Relaxed structures: Sr2Ag3GaAl4

The amount of Zr in Sr2Ag3GaAl4 was varied, by putting it in place of one Sr atom in cells of 40 and 20 atoms. In each cell the atoms and the lattice relaxed.

Sr2Ag3GaAl4 (P-4m2), relaxed in PBEsol:
{"group": "P-4m2", "cell": {"a": 4.399, "c": 10.955}, "sites": [["Ag", "1a", 0, 0, 0], ["Ag", "2g", 0, 0.5, 0.6313], ["Al", "1c", 0.5, 0.5, 0.5], ["Al", "1d", 0, 0, 0.5], ["Al", "2g", 0, 0.5, 0.8671], ["Ga", "1b", 0.5, 0.5, 0], ["Sr", "2g", 0, 0.5, 0.2483]]}

Sr2Ag3GaAl4 (P-4m2), relaxed in HSE06:
{"group": "P-4m2", "cell": {"a": 4.456, "c": 11.087}, "sites": [["Ag", "1a", 0, 0, 0], ["Ag", "2g", 0, 0.5, 0.631], ["Al", "1c", 0.5, 0.5, 0.5], ["Al", "1d", 0, 0, 0.5], ["Al", "2g", 0, 0.5, 0.8681], ["Ga", "1b", 0.5, 0.5, 0], ["Sr", "2g", 0, 0.5, 0.2483]]}

Zr substituting for Sr in Sr2Ag3GaAl4 (P-4m2), 12.5% Zr, relaxed in r2SCAN:
40
Lattice="0 8.7881 0 -8.7743 0 0 4.3872 4.394 11.0137" pbc="T T T"
Ag 0 0.029 0.007
Ga -6.61 2.197 0.012
Ga -2.164 2.197 0.012
Ag 0 4.365 0.007
Ag -4.387 0.081 0.063
Ag -4.387 4.313 0.063
Ga -6.648 6.591 0.066
Ga -2.126 6.591 0.066
Al -6.673 4.319 1.502
Al -2.101 4.319 1.502
Al -6.673 8.864 1.502
Al -2.101 8.864 1.502
Zr 0 2.197 2.735
Sr -4.387 6.591 2.652
Sr -4.387 2.197 2.787
Sr 0 6.591 2.78
Ag -6.619 4.351 4.03
Ag -2.156 4.351 4.03
Ag -6.619 8.831 4.03
Ag -2.156 8.831 4.03
Al -6.51 6.591 5.447
Al -2.264 6.591 5.447
Al -2.059 2.197 5.461
Al 2.059 2.197 5.461
Al 0 4.248 5.453
Al -4.387 4.458 5.461
Al -4.387 8.725 5.461
Al 0 8.934 5.453
Ag 0 6.591 6.831
Ag -4.387 10.985 6.85
Ag -4.387 6.591 6.984
Ag 0 10.985 7.119
Sr -2.188 4.381 8.266
Sr 2.188 4.381 8.266
Sr -2.188 8.802 8.266
Sr 2.188 8.802 8.266
Al -4.387 6.591 9.543
Al 0 6.591 9.531
Al -4.387 10.985 9.545
Al 0 10.985 9.729

Zr substituting for Sr in Sr2Ag3GaAl4 (P-4m2), 12.5% Zr, relaxed in PBEsol:
40
Lattice="0 8.7064 0 -8.6822 0 0 4.3411 4.3532 10.9629" pbc="T T T"
Ga -6.557 2.177 0.019
Ga -2.125 2.177 0.019
Ag -4.341 0.059 0.07
Ag -4.341 4.294 0.07
Ga -6.57 6.53 0.07
Ga -2.112 6.53 0.07
Al -6.601 4.285 1.506
Al -2.081 4.285 1.506
Al -6.601 8.774 1.506
Al -2.081 8.774 1.506
Zr 0 2.177 2.627
Sr -4.341 6.53 2.661
Sr 0 6.53 2.748
Sr -4.341 2.177 2.756
Ag -6.556 4.306 4.009
Ag -2.126 4.306 4.009
Ag -6.556 8.753 4.009
Ag -2.126 8.753 4.009
Al -2.061 2.177 5.445
Al 2.061 2.177 5.445
Al 0 4.244 5.447
Al -4.341 4.39 5.433
Al -6.476 6.53 5.423
Al -2.206 6.53 5.423
Al -4.341 8.67 5.433
Al 0 8.815 5.447
Ag -4.341 10.883 6.849
Ag -4.341 6.53 6.926
Ag 0 6.53 6.858
Ag 0 10.883 7.073
Sr -2.165 4.342 8.231
Sr 2.165 4.342 8.231
Sr -2.165 8.718 8.231
Sr 2.165 8.718 8.231
Al -4.341 6.53 9.467
Al 0 6.53 9.506
Al -4.341 10.883 9.491
Al 0 10.883 9.652
Ag -4.341 4.388 10.959
Ag -4.341 8.672 10.959

Zr substituting for Sr in Sr2Ag3GaAl4 (P-4m2), 12.5% Zr, relaxed in HSE06:
40
Lattice="0 8.808 0 -8.7912 0 0 4.3956 4.404 11.0895" pbc="T T T"
Ag 0 0.019 0.005
Ga -6.614 2.202 0.02
Ga -2.177 2.202 0.02
Ag 0 4.385 0.005
Ag -4.396 0.089 0.069
Ag -4.396 4.315 0.069
Ga -6.665 6.606 0.071
Ga -2.126 6.606 0.071
Al -6.699 4.328 1.525
Al -2.092 4.328 1.525
Al -6.699 8.884 1.525
Al -2.092 8.884 1.525
Zr 0 2.202 2.705
Sr -4.396 6.606 2.664
Sr -4.396 2.202 2.815
Sr 0 6.606 2.81
Ag -6.635 4.355 4.057
Ag -2.156 4.355 4.057
Ag -6.635 8.857 4.057
Ag -2.156 8.857 4.057
Al -2.051 2.202 5.5
Al 2.051 2.202 5.5
Al 0 4.242 5.487
Al -4.396 4.48 5.498
Al -6.507 6.606 5.479
Al -2.284 6.606 5.479
Al -4.396 8.732 5.498
Al 0 8.97 5.487
Ag 0 6.606 6.858
Ag -4.396 11.01 6.883
Ag -4.396 6.606 7.05
Ag 0 11.01 7.187
Sr -2.193 4.391 8.321
Sr 2.193 4.391 8.321
Sr -2.193 8.821 8.321
Sr 2.193 8.821 8.321
Al -4.396 6.606 9.618
Al 0 6.606 9.582
Al -4.396 11.01 9.594
Al 0 11.01 9.8

Zr substituting for Sr in Sr2Ag3GaAl4 (P-4m2), 25% Zr, relaxed in r2SCAN:
20
Lattice="-4.3753 4.3931 0 -4.3753 -4.3931 0 4.3753 0 10.7851" pbc="T T T"
Ag -4.375 -4.224 0.08
Ga -6.381 -2.197 0.069
Ga -2.37 -2.197 0.069
Ag -4.375 -0.169 0.08
Al -6.563 0 1.475
Al -2.188 0 1.475
Zr -4.375 -2.197 2.68
Sr -4.375 2.197 2.691
Ag -6.563 0 3.944
Ag -2.188 0 3.944
Al -2.391 -2.197 5.304
Al -4.375 -0.208 5.303
Al 0 0.208 5.303
Al -1.984 2.197 5.304
Ag 0 -2.197 6.506
Ag 0 2.197 7.052
Sr -2.188 0 8.092
Sr 2.188 0 8.092
Al 0 -2.197 9.161
Al 0 2.197 9.658

Zr substituting for Sr in Sr2Ag3GaAl4 (P-4m2), 25% Zr, relaxed in PBEsol:
20
Lattice="-4.3276 4.3457 0 -4.3276 -4.3457 0 4.3276 0 10.7618" pbc="T T T"
Ag -4.328 -4.188 0.073
Ga -6.311 -2.173 0.07
Ga -2.344 -2.173 0.07
Ag -4.328 -0.157 0.073
Al -6.491 0 1.486
Al -2.164 0 1.486
Zr -4.328 -2.173 2.647
Sr -4.328 2.173 2.675
Ag -6.491 0 3.933
Ag -2.164 0 3.933
Al -2.337 -2.173 5.302
Al -4.328 -0.175 5.304
Al 0 0.175 5.304
Al -1.99 2.173 5.302
Ag 0 -2.173 6.527
Ag 0 2.173 7.019
Sr -2.164 0 8.077
Sr 2.164 0 8.077
Al 0 -2.173 9.129
Al 0 2.173 9.606

Zr substituting for Sr in Sr2Ag3GaAl4 (P-4m2), 25% Zr, relaxed in HSE06:
20
Lattice="-4.3839 4.4063 0 -4.3839 -4.4063 0 4.3839 0 10.8347" pbc="T T T"
Ag -4.384 -4.234 0.084
Ga -6.392 -2.203 0.072
Ga -2.375 -2.203 0.072
Ag -4.384 -0.173 0.084
Al -6.576 0 1.494
Al -2.192 0 1.494
Zr -4.384 -2.203 2.678
Sr -4.384 2.203 2.704
Ag -6.576 0 3.967
Ag -2.192 0 3.967
Al -2.409 -2.203 5.325
Al -4.384 -0.222 5.325
Al 0 0.222 5.325
Al -1.975 2.203 5.325
Ag 0 -2.203 6.51
Ag 0 2.203 7.1
Sr -2.192 0 8.124
Sr 2.192 0 8.124
Al 0 -2.203 9.19
Al 0 2.203 9.71
